Relaxed structures: Co3NiSi8

In Co3NiSi8, one Si atom in 16 was replaced by Sn or Sb. All runs used one cell of 24 atoms, in which the atoms and the lattice relaxed.

Sn substituting for Si in Co3NiSi8 (Pm-3m), 1 in 16, relaxed in LDA (VASP):
{"group": "R3m", "cell": {"a": 7.569, "c": 18.537}, "sites": [["Co", "9b", 0.0011, 0.5006, 0.0004], ["Co", "9b", 0.0126, 0.5063, 0.5018], ["Ni", "3a", 0, 0, 0.4996], ["Ni", "3a", 0, 0, 0.9941], ["Si", "3a", 0, 0, 0.374], ["Si", "3a", 0, 0, 0.6259], ["Si", "3a", 0, 0, 0.8734], ["Si", "9b", 0.0107, 0.5054, 0.3738], ["Si", "9b", 0.168, 0.3359, 0.4581], ["Si", "9b", 0.1685, 0.3369, 0.9581], ["Si", "9b", 0.169, 0.3379, 0.2107], ["Sn", "3a", 0, 0, 0.1242]]}

Sb substituting for Si in Co3NiSi8 (Pm-3m), 1 in 16, relaxed in LDA (VASP):
{"group": "R3m", "cell": {"a": 7.569, "c": 18.559}, "sites": [["Co", "9b", 0.1674, 0.3347, 0.3328], ["Co", "9b", 0.1715, 0.3431, 0.8319], ["Ni", "3a", 0, 0, 0.0053], ["Ni", "3a", 0, 0, 0.5005], ["Sb", "3a", 0, 0, 0.8757], ["Si", "3a", 0, 0, 0.1267], ["Si", "3a", 0, 0, 0.3742], ["Si", "3a", 0, 0, 0.6257], ["Si", "9b", 0.0026, 0.5013, 0.8752], ["Si", "9b", 0.0035, 0.5017, 0.3753], ["Si", "9b", 0.0071, 0.5035, 0.1219], ["Si", "9b", 0.1733, 0.3466, 0.9602]]}
